Relaxed structures: Ga2AlInO6

In Ga2AlInO6, one Ga atom in 8 (site 1 of 2) was replaced by Ti, Zn or Sn. All runs used one cell of 40 atoms, in which the atoms and the lattice relaxed.

Ti substituting for Ga (site 1 of 2) in Ga2AlInO6 (R3), 1 in 8, spin-polarized, relaxed in PBE (VASP):
{"group": "R3", "cell": {"a": 10.326, "c": 13.683}, "sites": [["Al", "3a", 0, 0, 0.852], ["Al", "9b", 0.0006, 0.4998, 0.8528], ["Ga", "3a", 0, 0, 0.6415], ["Ga", "9b", 0.001, 0.5005, 0.3535], ["Ga", "9b", 0.0036, 0.5012, 0.6412], ["In", "3a", 0, 0, 0.1338], ["In", "9b", 0.1668, 0.3337, 0.4705], ["O", "9b", 0.0013, 0.6787, 0.5869], ["O", "9b", 0.0021, 0.1795, 0.5866], ["O", "9b", 0.0095, 0.1653, 0.2533], ["O", "9b", 0.016, 0.8147, 0.0855], ["O", "9b", 0.0163, 0.3156, 0.0852], ["O", "9b", 0.0178, 0.867, 0.7522], ["O", "9b", 0.1684, 0.0138, 0.9202], ["O", "9b", 0.1803, 0.146, 0.4194], ["Ti", "3a", 0, 0, 0.351]]}

Zn substituting for Ga (site 1 of 2) in Ga2AlInO6 (R3), 1 in 8, spin-polarized, relaxed in PBE (VASP):
{"group": "R3", "cell": {"a": 10.311, "c": 13.683}, "sites": [["Al", "3a", 0, 0, 0.8526], ["Al", "9b", 0.1669, 0.832, 0.186], ["Ga", "3a", 0, 0, 0.6421], ["Ga", "9b", 0.0003, 0.4993, 0.6421], ["Ga", "9b", 0.1659, 0.832, 0.686], ["In", "3a", 0, 0, 0.1422], ["In", "9b", 0.1669, 0.3343, 0.4696], ["O", "9b", 0.0024, 0.6784, 0.5875], ["O", "9b", 0.0032, 0.1786, 0.5858], ["O", "9b", 0.0097, 0.1696, 0.2506], ["O", "9b", 0.0147, 0.3158, 0.0839], ["O", "9b", 0.0152, 0.8171, 0.0858], ["O", "9b", 0.0184, 0.8673, 0.7518], ["O", "9b", 0.1689, 0.0132, 0.9196], ["O", "9b", 0.1789, 0.7026, 0.0867], ["Zn", "3a", 0, 0, 0.3571]]}

Sn substituting for Ga (site 1 of 2) in Ga2AlInO6 (R3), 1 in 8, relaxed in PBE (VASP):
{"group": "R3", "cell": {"a": 10.397, "c": 13.761}, "sites": [["Al", "3a", 0, 0, 0.8515], ["Al", "9b", 0.1659, 0.8324, 0.1866], ["Ga", "3a", 0, 0, 0.6422], ["Ga", "9b", 0.0031, 0.5009, 0.3544], ["Ga", "9b", 0.008, 0.5052, 0.6418], ["In", "3a", 0, 0, 0.126], ["In", "9b", 0.167, 0.3373, 0.4721], ["O", "9b", 0.0016, 0.179, 0.5867], ["O", "9b", 0.0017, 0.6787, 0.5873], ["O", "9b", 0.0067, 0.1651, 0.251], ["O", "9b", 0.0145, 0.8137, 0.0851], ["O", "9b", 0.0174, 0.3159, 0.0847], ["O", "9b", 0.0185, 0.8683, 0.7525], ["O", "9b", 0.1668, 0.0134, 0.9205], ["O", "9b", 0.1779, 0.6991, 0.0876], ["Sn", "3a", 0, 0, 0.3496]]}
